Relaxed structures: Sr2Pd3AlSi4

In Sr2Pd3AlSi4, one Pd atom in 9 (5-fold site) was replaced by Ag or Pt. All runs used one cell of 30 atoms, in which the atoms and the lattice relaxed.

Sr2Pd3AlSi4 (C222), relaxed in r2SCAN:
{"group": "C222", "cell": {"a": 5.953, "b": 5.978, "c": 10.482}, "sites": [["Al", "2b", 0, 0.5, 0], ["Pd", "2a", 0, 0, 0], ["Pd", "4k", 0.25, 0.25, 0.6201], ["Si", "2c", 0, 0.5, 0.5], ["Si", "2d", 0, 0, 0.5], ["Si", "4k", 0.25, 0.25, 0.8608], ["Sr", "4k", 0.25, 0.25, 0.2554]]}

Sr2Pd3AlSi4 (C222), relaxed in PBEsol:
{"group": "C222", "cell": {"a": 5.906, "b": 5.935, "c": 10.399}, "sites": [["Al", "2b", 0, 0.5, 0], ["Pd", "2a", 0, 0, 0], ["Pd", "4k", 0.25, 0.25, 0.6208], ["Si", "2c", 0, 0.5, 0.5], ["Si", "2d", 0, 0, 0.5], ["Si", "4k", 0.25, 0.25, 0.8591], ["Sr", "4k", 0.25, 0.25, 0.2553]]}

Sr2Pd3AlSi4 (C222), relaxed in HSE06:
{"group": "C222", "cell": {"a": 5.944, "b": 5.971, "c": 10.466}, "sites": [["Al", "2b", 0, 0.5, 0], ["Pd", "2a", 0, 0, 0], ["Pd", "4k", 0.25, 0.25, 0.6194], ["Si", "2c", 0, 0.5, 0.5], ["Si", "2d", 0, 0, 0.5], ["Si", "4k", 0.25, 0.25, 0.8602], ["Sr", "4k", 0.25, 0.25, 0.2553]]}

Sr2Pd3AlSi4 (C222), relaxed in HISS:
{"group": "C222", "cell": {"a": 5.927, "b": 5.953, "c": 10.459}, "sites": [["Al", "2b", 0, 0.5, 0], ["Pd", "2a", 0, 0, 0], ["Pd", "4k", 0.25, 0.25, 0.6194], ["Si", "2c", 0, 0.5, 0.5], ["Si", "2d", 0, 0, 0.5], ["Si", "4k", 0.25, 0.25, 0.8606], ["Sr", "4k", 0.25, 0.25, 0.2554]]}

Ag substituting for Pd (5-fold site) in Sr2Pd3AlSi4 (C222), 1 in 9, relaxed in r2SCAN:
30
Lattice="-4.2187 -4.218 0 -4.228 8.4451 0 0 0 -10.5714" pbc="T T T"
Pd -4.205 -4.177 -10.562
Al -2.145 -2.113 -10.557
Al -6.299 2.119 -10.557
Al -2.112 2.112 -10.569
Pd -4.238 4.183 -10.562
Si -2.102 -0.001 -9.101
Si -6.336 4.226 -9.094
Si -2.123 4.225 -9.101
Sr -4.239 -2.087 -7.9
Sr -4.205 2.094 -7.9
Sr -4.226 6.335 -7.87
Pd -6.33 0.004 -6.56
Pd -2.113 0.002 -6.56
Pd -6.336 4.226 -6.591
Si -4.21 -4.1 -5.334
Si -2.231 -2.121 -5.331
Si -4.222 0.003 -5.289
Si -6.213 2.127 -5.331
Si -2.112 2.112 -5.286
Si -4.234 4.106 -5.334
Pd -4.247 -2.083 -3.972
Pd -4.197 2.089 -3.972
Ag -4.226 6.335 -3.99
Sr -2.099 -0.012 -2.697
Sr -6.336 4.226 -2.707
Sr -2.126 4.236 -2.697
Si -4.234 -2.093 -1.468
Si -4.209 2.099 -1.468
Si -4.226 6.335 -1.354
Pd -4.222 0.003 0.001

Ag substituting for Pd (5-fold site) in Sr2Pd3AlSi4 (C222), 1 in 9, relaxed in PBEsol:
30
Lattice="-4.1812 -4.1805 0 -4.1978 8.3776 0 0 0 -10.4885" pbc="T T T"
Pd -4.174 -4.126 -10.478
Al -2.146 -2.089 -10.473
Al -6.227 2.1 -10.473
Pd -4.199 4.137 -10.478
Si -2.095 0.006 -9.012
Si -6.286 4.194 -9.005
Si -2.097 4.186 -9.012
Sr -4.194 -2.075 -7.823
Sr -4.18 2.086 -7.823
Sr -4.195 6.285 -7.838
Pd -2.094 0.005 -6.527
Pd -6.286 4.194 -6.534
Pd -2.099 4.187 -6.527
Si -4.181 -4.122 -5.284
Si -2.15 -2.091 -5.283
Si -4.187 0.006 -5.254
Si -6.224 2.102 -5.283
Si -4.192 4.133 -5.284
Si -2.096 2.096 -5.25
Pd -4.193 -2.078 -3.965
Pd -4.18 2.089 -3.965
Ag -4.195 6.285 -3.887
Sr -2.088 -0.004 -2.679
Sr -6.286 4.194 -2.675
Sr -2.104 4.195 -2.679
Si -4.201 -2.073 -1.492
Si -4.173 2.084 -1.492
Si -4.195 6.285 -1.335
Pd -4.187 0.006 -0.007
Al -2.096 2.096 -0.003

Ag substituting for Pd (5-fold site) in Sr2Pd3AlSi4 (C222), 1 in 9, relaxed in HSE06:
30
Lattice="-4.2122 -4.2108 0 -4.2179 8.4273 0 0 0 -10.5736" pbc="T T T"
Pd -4.206 -4.163 -10.565
Al -2.149 -2.1 -10.559
Pd -4.214 0.002 -10.569
Al -6.28 2.104 -10.559
Al -2.108 2.107 -10.568
Pd -4.222 4.167 -10.565
Si -2.098 0 -9.091
Si -6.323 4.216 -9.103
Si -2.118 4.215 -9.091
Sr -4.233 -2.083 -7.9
Sr -4.196 2.086 -7.9
Sr -4.217 6.321 -7.882
Pd -6.323 4.216 -6.609
Pd -2.106 -0.002 -6.548
Pd -2.11 4.217 -6.548
Si -4.191 -4.093 -5.342
Si -2.229 -2.131 -5.337
Si -4.214 0.002 -5.291
Si -6.199 2.135 -5.337
Si -2.108 2.107 -5.285
Si -4.237 4.097 -5.342
Pd -4.237 -2.084 -3.977
Pd -4.191 2.088 -3.977
Ag -4.217 6.321 -3.988
Sr -2.096 -0.012 -2.699
Sr -6.323 4.216 -2.696
Sr -2.12 4.227 -2.699
Si -4.23 -2.085 -1.476
Si -4.198 2.089 -1.476
Si -4.217 6.321 -1.347

Pt substituting for Pd (5-fold site) in Sr2Pd3AlSi4 (C222), 1 in 9, relaxed in r2SCAN:
30
Lattice="-4.2172 -4.2155 0 -4.2393 8.4531 0 0 0 -10.4538" pbc="T T T"
Pd -4.225 0.007 -10.451
Al -2.116 2.115 -10.45
Si -2.11 0.003 -8.998
Si -6.344 4.234 -9.009
Si -2.121 4.227 -8.998
Sr -4.217 -2.108 -7.788
Sr -4.232 2.123 -7.788
Sr -4.236 6.342 -7.77
Pd -2.113 0.005 -6.471
Pd -6.344 4.234 -6.476
Pd -2.119 4.225 -6.471
Si -4.225 0.007 -5.226
Si -6.34 2.126 -5.221
Si -2.116 2.115 -5.224
Si -8.453 4.238 -5.22
Si -4.235 4.23 -5.22
Si -6.348 6.342 -5.221
Pd -4.224 -2.1 -3.969
Pd -4.225 2.114 -3.969
Pt -4.236 6.342 -3.986
Sr -6.332 0.006 -2.666
Sr -2.118 0.009 -2.666
Sr -6.344 4.234 -2.667
Si -4.236 6.342 -1.509
Si -4.214 -2.111 -1.446
Si -4.235 2.126 -1.446
Al -6.362 2.119 -0.006
Pd -4.223 4.258 -0.008
Al -6.327 6.349 -0.006
Pd -4.248 8.425 -0.008

Pt substituting for Pd (5-fold site) in Sr2Pd3AlSi4 (C222), 1 in 9, relaxed in PBEsol:
30
Lattice="-4.1839 -4.1828 0 -4.2095 8.3912 0 0 0 -10.3757" pbc="T T T"
Pd -4.192 0.009 -10.372
Al -2.1 2.1 -10.372
Si -2.094 0.003 -8.913
Si -6.297 4.204 -8.921
Si -2.107 4.197 -8.913
Sr -4.186 -2.089 -7.733
Sr -4.199 2.106 -7.733
Sr -4.205 6.296 -7.712
Pd -2.097 0.006 -6.433
Pd -6.297 4.204 -6.437
Pd -2.104 4.194 -6.433
Si -4.182 -4.174 -5.185
Si -2.101 -2.094 -5.185
Si -4.192 0.009 -5.186
Si -6.284 2.111 -5.185
Si -2.1 2.1 -5.185
Si -4.203 4.191 -5.185
Pt -4.205 6.296 -3.956
Pd -4.193 -2.081 -3.928
Pd -4.192 2.098 -3.928
Sr -6.285 0.009 -2.645
Sr -2.1 0.008 -2.645
Sr -6.297 4.204 -2.648
Si -4.182 -2.093 -1.451
Si -4.203 2.11 -1.451
Si -4.205 6.296 -1.505
Al -6.312 2.107 -0.004
Pd -4.196 4.223 -0.006
Al -6.282 6.301 -0.004
Pd -4.215 8.368 -0.006

Pt substituting for Pd (5-fold site) in Sr2Pd3AlSi4 (C222), 1 in 9, relaxed in HSE06:
30
Lattice="-4.2112 -4.2094 0 -4.2365 8.4442 0 0 0 -10.4307" pbc="T T T"
Pd -4.22 0.008 -10.428
Al -2.114 2.113 -10.426
Si -2.108 0.004 -8.971
Si -6.338 4.231 -8.985
Si -2.12 4.223 -8.971
Sr -4.211 -2.105 -7.771
Sr -4.228 2.122 -7.771
Sr -4.232 6.335 -7.753
Pd -6.338 4.231 -6.459
Pd -2.11 0.005 -6.449
Pd -2.118 4.221 -6.449
Si -4.22 0.008 -5.215
Si -6.334 2.128 -5.208
Si -2.114 2.113 -5.212
Si -8.442 4.235 -5.207
Si -4.234 4.226 -5.207
Si -6.342 6.333 -5.208
Pd -4.219 -2.095 -3.966
Pd -4.221 2.112 -3.966
Pt -4.232 6.335 -3.984
Sr -6.324 0.007 -2.66
Sr -2.115 0.01 -2.66
Sr -6.338 4.231 -2.66
Si -4.232 6.335 -1.517
Si -4.208 -2.109 -1.447
Si -4.231 2.126 -1.447
Al -6.356 2.117 -0.007
Pd -4.217 4.259 -0.008
Al -6.319 6.344 -0.007
Pd -4.248 8.412 -0.008

Pt substituting for Pd (5-fold site) in Sr2Pd3AlSi4 (C222), 1 in 9, relaxed in HISS:
30
Lattice="-4.2001 -4.1979 0 -4.2256 8.4213 0 0 0 -10.4161" pbc="T T T"
Pd -4.209 0.008 -10.414
Al -2.109 2.107 -10.411
Si -2.102 0.004 -8.962
Si -6.321 4.219 -8.98
Si -2.115 4.211 -8.962
Sr -4.2 -2.1 -7.76
Sr -4.218 2.117 -7.76
Sr -4.221 6.318 -7.741
Pd -6.321 4.219 -6.452
Pd -2.104 0.005 -6.437
Pd -2.114 4.21 -6.437
Si -4.209 0.008 -5.208
Si -6.319 2.125 -5.198
Si -2.109 2.107 -5.205
Si -8.417 4.222 -5.197
Si -4.226 4.216 -5.197
Si -6.324 6.313 -5.198
Pd -4.208 -2.089 -3.96
Pd -4.21 2.105 -3.96
Pt -4.221 6.318 -3.98
Sr -6.307 0.007 -2.657
Sr -2.11 0.01 -2.657
Sr -6.321 4.219 -2.655
Si -4.221 6.318 -1.521
Si -4.196 -2.104 -1.44
Si -4.221 2.121 -1.44
Al -6.343 2.111 -0.009
Pd -4.204 4.251 -0.01
Al -6.3 6.328 -0.009
Pd -4.239 8.385 -0.01
